Relaxed structures: Mg6Ir2Rh

Films of Mg6Ir2Rh were cut with (0001) or (10-10) faces. Each has the bulk's composition, and bare surfaces. Indices refer to the conventional cell of the ordered crystal (P-3m1). The in-plane lattice was held at the bulk's, and all atoms relaxed.

Mg6Ir2Rh (P-3m1), relaxed in PBEsol:
{"group": "P-3m1", "cell": {"a": 4.48, "c": 8.402}, "sites": [["Ir", "2d", "1/3", "2/3", 0.7576], ["Mg", "2c", 0, 0, 0.2981], ["Mg", "2d", "1/3", "2/3", 0.0905], ["Mg", "2d", "1/3", "2/3", 0.432], ["Rh", "1a", 0, 0, 0]]}

The (0001) surface of Mg6Ir2Rh (P-3m1), 8.4 Å film, relaxed in r2SCAN:
9
Lattice="4.488 0 0 -2.244 3.8867 0 0 0 20.2597" pbc="T T F"
Mg 2.244 1.296 6.588
Mg 0 0 7.618
Ir 0 2.591 8.056
Mg 2.244 1.296 9.415
Rh 0 0 10.13
Mg 0 2.591 10.845
Ir 2.244 1.296 12.204
Mg 0 0 12.642
Mg 0 2.591 13.672

The (0001) surface of Mg6Ir2Rh (P-3m1), 8.4 Å film, relaxed in PBEsol:
9
Lattice="4.4797 0 0 -2.2398 3.8795 0 0 0 20.2597" pbc="T T F"
Mg 2.24 1.293 6.593
Mg 0 0 7.615
Ir 0 2.586 8.072
Mg 2.24 1.293 9.416
Rh 0 0 10.13
Mg 0 2.586 10.844
Ir 2.24 1.293 12.187
Mg 0 0 12.645
Mg 0 2.586 13.667

The (10-10) surface of Mg6Ir2Rh (P-3m1), 7.8 Å film, relaxed in r2SCAN:
18
Lattice="4.488 0 0 0 8.4231 0 0 0 19.4658" pbc="T T F"
Mg 0 0.608 6.567
Mg 0 3.975 6.629
Ir 0 6.509 7.089
Mg 2.244 2.226 7.5
Rh 2.244 8.094 7.674
Mg 2.244 5.55 7.809
Ir 0 2.212 8.81
Mg 0 7.737 9.328
Mg 0 4.975 9.374
Mg 2.244 0.686 10.137
Mg 2.244 3.448 10.092
Ir 2.244 6.211 10.655
Mg 0 2.873 11.657
Rh 0 0.329 11.792
Mg 0 6.197 11.966
Ir 2.244 1.914 12.377
Mg 2.244 4.448 12.837
Mg 2.244 7.815 12.899

The (10-10) surface of Mg6Ir2Rh (P-3m1), 7.8 Å film, relaxed in PBEsol:
18
Lattice="4.4797 0 0 0 8.4016 0 0 0 19.4658" pbc="T T F"
Mg 0 0.608 6.562
Mg 0 3.953 6.616
Ir 0 6.5 7.111
Mg 2.24 2.195 7.503
Rh 2.24 8.021 7.671
Mg 2.24 5.476 7.778
Ir 0 2.203 8.836
Mg 0 7.724 9.345
Mg 0 4.967 9.37
Mg 2.24 0.677 10.12
Mg 2.24 3.435 10.095
Ir 2.24 6.199 10.63
Mg 0 2.926 11.688
Rh 0 0.381 11.795
Mg 0 6.206 11.963
Ir 2.24 1.902 12.355
Mg 2.24 4.448 12.849
Mg 2.24 7.794 12.904
